Relaxed structures: FeCuAl

Films of FeCuAl with (100) faces were cut to different thicknesses. Each has the bulk's composition, and bare surfaces. The in-plane lattice was held at the bulk's, and all atoms relaxed.

FeCuAl (P4/nmm), spin-polarized, relaxed in PBEsol:
{"group": "P4/nmm", "origin": 2, "cell": {"a": 2.916, "c": 8.418}, "sites": [["Al", "2c", 0.25, 0.25, 0.2436], ["Cu", "2c", 0.25, 0.25, 0.5838], ["Fe", "2c", 0.25, 0.25, 0.9257]]}

The (100) surface of FeCuAl (P4/nmm), 4.4 Å film, spin-polarized, relaxed in r2SCAN:
9
Lattice="2.9768 0 0 0 8.3541 0 0 0 15.9156" pbc="T T F"
Al 0 2.159 6.455
Cu 0 4.773 6.46
Fe 0 7.763 6.71
Fe 1.488 0.757 7.958
Cu 1.488 3.479 7.958
Al 1.488 6.084 7.958
Fe 0 7.763 9.205
Al 0 2.159 9.461
Cu 0 4.773 9.456

The (100) surface of FeCuAl (P4/nmm), 4.4 Å film, spin-polarized, relaxed in PBEsol:
9
Lattice="2.9156 0 0 0 8.4177 0 0 0 15.9156" pbc="T T F"
Al 0 2.15 6.455
Cu 0 4.81 6.458
Fe 0 7.832 6.723
Fe 1.458 0.752 7.958
Cu 1.458 3.506 7.958
Al 1.458 6.169 7.958
Fe 0 7.832 9.193
Al 0 2.15 9.46
Cu 0 4.81 9.458

The (100) surface of FeCuAl (P4/nmm), 5.8 Å film, spin-polarized, relaxed in r2SCAN:
12
Lattice="2.9768 0 0 0 8.3541 0 0 0 17.3734" pbc="T T F"
Al 0 2.122 6.531
Cu 0 4.839 6.531
Fe 0 7.816 6.492
Fe 1.488 0.62 7.929
Cu 1.488 3.485 7.938
Al 1.488 6.271 7.914
Cu 0 4.869 9.435
Fe 0 7.734 9.444
Al 0 2.083 9.46
Cu 1.488 3.515 10.843
Al 1.488 6.232 10.842
Fe 1.488 0.538 10.882

The (100) surface of FeCuAl (P4/nmm), 5.8 Å film, spin-polarized, relaxed in PBEsol:
12
Lattice="2.9156 0 0 0 8.4177 0 0 0 17.3734" pbc="T T F"
Al 0 2.124 6.544
Cu 0 4.863 6.532
Fe 0 7.91 6.581
Al 1.458 6.341 7.895
Fe 1.458 0.676 7.95
Cu 1.458 3.507 7.953
Cu 0 4.91 9.421
Fe 0 7.742 9.423
Al 0 2.077 9.479
Fe 1.458 0.508 10.792
Cu 1.458 3.555 10.841
Al 1.458 6.294 10.83

The (100) surface of FeCuAl (P4/nmm), 7.3 Å film, spin-polarized, relaxed in r2SCAN:
15
Lattice="2.9768 0 0 0 8.3541 0 0 0 18.8312" pbc="T T F"
Fe 0 7.787 6.446
Al 0 2.088 6.533
Cu 0 4.865 6.518
Fe 1.488 0.581 7.919
Cu 1.488 3.485 7.907
Al 1.488 6.263 7.918
Al 0 2.07 9.416
Cu 0 4.858 9.416
Fe 0 7.706 9.416
Fe 1.488 0.581 10.912
Cu 1.488 3.485 10.924
Al 1.488 6.263 10.913
Al 0 2.088 12.299
Cu 0 4.865 12.313
Fe 0 7.787 12.385

The (100) surface of FeCuAl (P4/nmm), 7.3 Å film, spin-polarized, relaxed in PBEsol:
15
Lattice="2.9156 0 0 0 8.4177 0 0 0 18.8312" pbc="T T F"
Al 0 2.091 6.519
Cu 0 4.904 6.541
Fe 0 7.854 6.551
Fe 1.458 0.611 7.927
Cu 1.458 3.496 7.917
Al 1.458 6.33 7.949
Al 0 2.058 9.416
Cu 0 4.874 9.416
Fe 0 7.759 9.416
Fe 1.458 0.611 10.904
Cu 1.458 3.496 10.914
Al 1.458 6.33 10.882
Al 0 2.091 12.313
Cu 0 4.904 12.29
Fe 0 7.854 12.28
